Crystal record: YbScSi2 (Amm2)

This crystal was derived from YbYSi2 (Amm2; itself made from YbSi by substitution) by replacing Y by Sc.

The geometry is from PBE (VASP, 500 eV cutoff) under symmetry constraints. Values from the machine-learned potential SevenNet-l3i5 follow a separate relaxation.

Computing times, on virtual CPUs of a shared server
Method | k-points | One run
PBE (VASP) | 9×9×9 | 38 s on 4 CPUs
r2SCAN (VASP) | 9×9×9 | 3.6 min on 2 CPUs
SevenNet-l3i5 | n/a | under 1 s on 1 CPU
One run is the wall time to compute the 4-atom cell from scratch, at fixed geometry with those k-points, plus any analysis of its bands, orbitals and charges, which differs between methods.

The density of states is a broadened average over interpolated bands, and can be 20% or more from the value at the Fermi level itself. PBE: The 4f electrons are frozen in the core as in Yb2+, so there are no 4f levels or moments; without U the 4f levels lie too near the Fermi level. PBE (VASP): With the Yb_2 pseudopotential, volumes can be far from those in all-electron runs with the same functional: YbO's is 5% smaller and YbF2's over 10% smaller, while YbS's is 4% larger. The Fermi velocity is from interpolated bands, which at times puts it 10 to 20% too low.

Property | Method and value
Formation energy (eV/atom) | PBE gives −0.616, SevenNet-l3i5 gives −0.597
Volume per atom (Å³) | PBE gives 20.51, SevenNet-l3i5 gives 20.88
Bulk modulus (GPa) | SevenNet-l3i5 gives 75
Density of states at E_F (states/eV per atom) | PBE gives 0.58
Mean Fermi velocity (10⁵ m/s) | PBE gives 3.3

It has no band gap in PBE, and the states at the Fermi level are mainly Sc d and Yb d. In ABINIT, PBE gives a formation energy of −0.681 eV/atom, a density of states at E_F of 1.20 states/eV per atom and a mean Fermi velocity of 1.8 × 10⁵ m/s. All-electron PBE in the program FLEUR disagrees on the density of states at E_F, giving 0.96 states/eV per atom.

At 0 K, SevenNet-l3i5 finds no imaginary vibration in a supercell of 64 atoms.

The crystal is orthorhombic (Amm2). Its primitive cell in POSCAR format:
YbScSi2
1.0
3.7473 0 0
0 2.1088 5.1901
0 -2.1088 5.1901
Si Sc Yb
2 1 1
Direct
0.5 0.5786 0.5786
0 0.43 0.43
0 0.1346 0.1346
0.5 0.8568 0.8568